Relaxed structures: CrZrN2

Films of CrZrN2 with (110) faces were cut to different thicknesses. Each has the bulk's composition, and bare surfaces. Indices refer to the conventional cell of the ordered crystal (P4/mmm). On the cubic axes of the simpler crystal in which Cr and Zr aren't told apart, (110) is of the type {100}. The in-plane lattice was held at the bulk's, and all atoms relaxed.

The (110) surface of CrZrN2 (P4/mmm), 4.4 Å film, spin-polarized, relaxed in PBEsol (Quantum ESPRESSO):
8
Lattice="4.3542 0 0 0 4.3994 0 0 0 15.2003" pbc="T T F"
N 2.177 2.2 6.425
Zr 0 2.2 6.495
N 0 0 6.625
Cr 2.177 0 6.773
Cr 2.177 2.2 8.427
N 0 2.2 8.576
Zr 0 0 8.705
N 2.177 0 8.775

The (110) surface of CrZrN2 (P4/mmm), 6.6 Å film, spin-polarized, relaxed in PBEsol (Quantum ESPRESSO):
12
Lattice="4.3542 0 0 0 4.3994 0 0 0 17.4006" pbc="T T F"
N 0 0 6.435
Cr 2.177 0 6.621
Zr 0 2.2 6.566
N 2.177 2.2 6.579
Zr 0 0 8.7
N 2.177 0 8.7
N 0 2.2 8.7
Cr 2.177 2.2 8.7
Cr 2.177 0 10.779
Zr 0 2.2 10.835
N 2.177 2.2 10.821
N 0 0 10.966

The (110) surface of CrZrN2 (P4/mmm), 8.8 Å film, spin-polarized, relaxed in PBEsol (Quantum ESPRESSO):
16
Lattice="4.3542 0 0 0 4.3994 0 0 0 19.6009" pbc="T T F"
N 0 0 6.457
Zr 0 2.2 6.549
N 2.177 2.2 6.597
Cr 2.177 0 6.694
N 0 2.2 8.634
Zr 0 0 8.73
N 2.177 0 8.727
Cr 2.177 2.2 8.706
Cr 2.177 0 10.895
Zr 0 2.2 10.871
N 2.177 2.2 10.874
N 0 0 10.967
Cr 2.177 2.2 12.907
N 2.177 0 13.004
Zr 0 0 13.052
N 0 2.2 13.144
